Crystal record: Mo3Re2S10 (Cm)

The starting structure is that of MoS2 (R3m), with 2/5 of the Mo replaced by Re in one ordered arrangement.

The geometry is from r2SCAN+D3(BJ) (our DFT code, 500 eV cutoff) under symmetry constraints. Single-point runs followed with BEEF-vdW (VASP). Values from rVV10 (our DFT code) follow a separate relaxation.

Computing times, on virtual CPUs of a shared AMD EPYC server
Method | k-points | One run
r2SCAN+D3(BJ) (our DFT code) | 9×9×3 | 95 s on 2 CPUs
r2SCAN+D3(BJ) (VASP) | 9×9×3 | not given
rVV10 (our DFT code) | 9×9×3 | 2 min on 1 CPU
BEEF-vdW (VASP) | 9×9×3 | not given
r2SCAN (our DFT code) | 9×9×3 | 1.9 min on 2 CPUs
HSE06+D3(BJ) (our DFT code) | 9×9×3 | 98 s on 12 CPUs
One run is the wall time to compute the 15-atom cell from scratch, at fixed geometry with those k-points, plus any analysis of its bands, orbitals and charges, which differs between methods.

The formation energy's elemental references include the S8 molecule. BEEF-vdW is a GGA with nonlocal correlation for dispersion forces, fitted with surface chemistry in mind. The density of states is a broadened average over interpolated bands, and can be 20% or more from the value at the Fermi level itself.

Property | r2SCAN+D3(BJ) | rVV10 | BEEF-vdW
Formation energy (eV/atom) | −0.820 | −0.734 | n/a
Volume per atom (Å³) | 17.83 | 18.44 | n/a
Density of states within 0.4 eV of E_F (states/eV per atom) | 0.33 | 0.44 | 0.39

It has no band gap in r2SCAN+D3(BJ), and the states at the Fermi level are mainly Mo d, Re d and S p.

The crystal is monoclinic, Cm (No. 8), with a = 17.798 Å, b = 3.150 Å, c = 9.614 Å, β = 97.0°. Its sites are S 2a (0.5354, 0, 0.183), 2a (0.3994, 0, 0.946), 2a (0.7338, 0, 0.793), 2a (0.5943, 0, 0.550), 2a (0.9376, 0, 0.382), 2a (0.7991, 0, 0.142), 2a (0.1336, 0, 0.982), 2a (0.0001, 0, 0.749), 2a (0.3278, 0, 0.578), 2a (0.2029, 0, 0.361); Mo 2a (0.0002, 0, 0.999), 2a (0.1918, 0, 0.616), 2a (0.4013, 0, 0.196); Re 2a (0.6003, 0, 0.799), 2a (0.8066, 0, 0.387).